Relaxed structures: RuPd2Ni3Si3

In RuPd2Ni3Si3, every Pd atom was replaced by Co, Ir or Pt. Each began in the structure of RuPd2Ni3Si3, and the atoms and the lattice relaxed within its symmetry.

RuPd2Ni3Si3 (Amm2), relaxed in PBEsol (VASP):
{"group": "Amm2", "cell": {"a": 3.611, "b": 9.993, "c": 6.067}, "sites": [["Ni", "2a", 0, 0, 0.7578], ["Ni", "4d", 0, 0.127, 0.1229], ["Pd", "4e", 0.5, 0.2061, 0.7955], ["Ru", "2b", 0.5, 0, 0.4054], ["Si", "2b", 0.5, 0, 0.009], ["Si", "4d", 0, 0.1601, 0.4955]]}

RuCo2Ni3Si3 (Amm2), held on the lattice of RuPd2Ni3Si3, spin-polarized, relaxed in PBEsol (VASP):
{"group": "Amm2", "cell": {"a": 3.611, "b": 9.993, "c": 6.067}, "sites": [["Co", "4e", 0.5, 0.2082, 0.7961], ["Ni", "2a", 0, 0, 0.7542], ["Ni", "4d", 0, 0.1265, 0.1255], ["Ru", "2b", 0.5, 0, 0.4114], ["Si", "2b", 0.5, 0, 0.9974], ["Si", "4d", 0, 0.1669, 0.4969]]}
